B5N3Sb2 (R3m)

This crystal was derived from B5N3As2 (R3m; itself made from BN by substitution) by replacing As by Sb.

The geometry is from PBEsol (VASP, 520 eV cutoff) under symmetry constraints. Values from the machine-learned potential PET-MAD-S 1.6 follow a separate relaxation.

Computing times, on virtual CPUs of a shared server
Method | k-points | One run
PBEsol (VASP) | 12×12×12 | 4.8 min on 1 CPU
SCAN (VASP) | 12×12×12 | 7.7 min on 4 CPUs
PET-MAD-S 1.6 | n/a | under 1 s on 1 CPU
One run is the wall time to compute the 10-atom cell from scratch, at fixed geometry with those k-points, plus any analysis of its bands, orbitals and charges, which differs between methods.

An atom moved by 1.2 Å as the cell relaxed, so its bonds may not be those that it was built with. The cell's proportions changed by 40% as it relaxed. A machine-learned potential finds that this structure, once disturbed, distorts and gains at least 701 meV per atom. The density of states is a broadened average over interpolated bands, and can be 20% or more from the value at the Fermi level itself.

The crystal is trigonal (R3m). Its primitive cell in fractional coordinates:
a, b, c = 2.742, 2.742, 15.959 Å; α, β, γ = 94.93°, 94.93°, 60°
B 0.0398 0.0398 0.1194
B 0.6107 0.6107 0.8322
B 0.1682 0.1682 0.5047
B 0.7921 0.7921 0.3764
B 0.4155 0.4155 0.2466
N 0.8247 0.8247 0.474
N 0.4479 0.4479 0.3438
N 0.0714 0.0714 0.2142
Sb 0.6611 0.6611 0.9833
Sb 0.2184 0.2184 0.6552

Method | Formation energy (eV/atom) | Volume per atom (Å³) | Density of states at E_F (states/eV per atom)
PBEsol | 0.220 | 10.34 | 0.17
PET-MAD-S 1.6 | 0.325 | 10.89 | n/a

It has no band gap in PBEsol, and the states at the Fermi level are mainly B p and Sb p.

At 0 K, PET-MAD-S 1.6 finds it unstable, with imaginary vibration at the zone centre (down to 34i cm⁻¹). In PBEsol it is unstable against its elements.